Relaxed structures: HfN

Hydrostatic pressure was applied to HfN. The atoms and the lattice relaxed at each pressure.

HfN (Fm-3m), at 1.5 GPa, relaxed in PBEsol (ABINIT):
{"group": "Fm-3m", "cell": {"a": 4.489}, "sites": [["Hf", "4a", 0, 0, 0], ["N", "4b", 0, 0, 0.5]]}

HfN (Fm-3m), at 1.5 GPa, relaxed in SCAN (VASP):
{"group": "Fm-3m", "cell": {"a": 4.489}, "sites": [["Hf", "4a", 0, 0, 0], ["N", "4b", 0, 0, 0.5]]}

HfN (Fm-3m), at 3 GPa, relaxed in PBEsol (ABINIT):
{"group": "Fm-3m", "cell": {"a": 4.482}, "sites": [["Hf", "4a", 0, 0, 0], ["N", "4b", 0, 0, 0.5]]}

HfN (Fm-3m), at 3 GPa, relaxed in SCAN (VASP):
{"group": "Fm-3m", "cell": {"a": 4.481}, "sites": [["Hf", "4a", 0, 0, 0], ["N", "4b", 0, 0, 0.5]]}

HfN (Fm-3m), at 6 GPa, relaxed in PBEsol (ABINIT):
{"group": "Fm-3m", "cell": {"a": 4.467}, "sites": [["Hf", "4a", 0, 0, 0], ["N", "4b", 0, 0, 0.5]]}

HfN (Fm-3m), at 6 GPa, relaxed in PBE (VASP):
{"group": "Fm-3m", "cell": {"a": 4.502}, "sites": [["Hf", "4a", 0, 0, 0], ["N", "4b", 0, 0, 0.5]]}

HfN (Fm-3m), at 6 GPa, relaxed in SCAN (VASP):
{"group": "Fm-3m", "cell": {"a": 4.466}, "sites": [["Hf", "4a", 0, 0, 0], ["N", "4b", 0, 0, 0.5]]}
